Relaxed structures: Ga8Se7S

Shear strain was applied to Ga8Se7S between [100] and [010]. The strain is the decrease of the right angle between them, in hundredths of a radian. Indices refer to the conventional cell of the ordered crystal (Cm). On the hexagonal axes of the simpler crystal in which S and Se aren't told apart, [010] is of the type <11-20> and [100] is of the type <10-10>. Only the atoms relaxed in the strained cells.

Ga8Se7S (Cm), +0.75% shear strain between [100] and [010], relaxed in PBE+D3(BJ) (GPAW):
16
Lattice="-6.524 -3.7828 0 -6.4958 3.734 0 2.1642 0.0081 -7.9124" pbc="T T T"
Ga -7.605 -1.912 -6.696
Ga -10.864 -0.037 -6.685
Ga -4.344 -0.013 -6.692
Ga -7.59 1.863 -6.696
Se -3.264 -1.892 -5.503
Se -6.519 -0.026 -5.513
Se -0.011 -0.001 -5.484
Se -3.25 1.864 -5.502
Se -5.433 -1.904 -2.419
Se -8.679 -0.036 -2.419
Se -5.42 1.855 -2.42
S -2.168 -0.011 -2.281
Ga -3.246 -1.862 -1.235
Ga -6.509 -0.023 -1.227
Ga -0.031 0.001 -1.227
Ga -3.233 1.841 -1.235

Ga8Se7S (Cm), +1.5% shear strain between [100] and [010], relaxed in PBE+D3(BJ) (GPAW):
16
Lattice="-6.5381 -3.8072 0 -6.4817 3.7095 0 2.1642 0.0162 -7.9124" pbc="T T T"
Ga -7.612 -1.937 -6.696
Ga -10.864 -0.075 -6.685
Ga -4.344 -0.025 -6.692
Ga -7.583 1.839 -6.696
Se -3.271 -1.906 -5.503
Se -6.519 -0.052 -5.513
Se -0.011 -0.003 -5.484
Se -3.243 1.85 -5.502
Se -5.44 -1.929 -2.418
Se -8.678 -0.072 -2.419
Se -5.413 1.831 -2.42
S -2.168 -0.023 -2.281
Ga -3.253 -1.872 -1.235
Ga -6.509 -0.046 -1.227
Ga -0.031 0.002 -1.227
Ga -3.227 1.83 -1.236

Ga8Se7S (Cm), +2.25% shear strain between [100] and [010], relaxed in PBE+D3(BJ) (GPAW):
16
Lattice="-6.5522 -3.8316 0 -6.4676 3.6851 0 2.1642 0.0243 -7.9124" pbc="T T T"
Ga -7.619 -1.962 -6.697
Ga -10.864 -0.112 -6.685
Ga -4.344 -0.038 -6.692
Ga -7.576 1.814 -6.696
Se -3.278 -1.92 -5.504
Se -6.519 -0.078 -5.513
Se -0.011 -0.004 -5.484
Se -3.236 1.837 -5.502
Se -5.447 -1.953 -2.418
Se -8.678 -0.108 -2.419
Se -5.406 1.807 -2.421
S -2.168 -0.034 -2.281
Ga -3.26 -1.883 -1.235
Ga -6.509 -0.069 -1.227
Ga -0.031 0.003 -1.227
Ga -3.22 1.82 -1.236
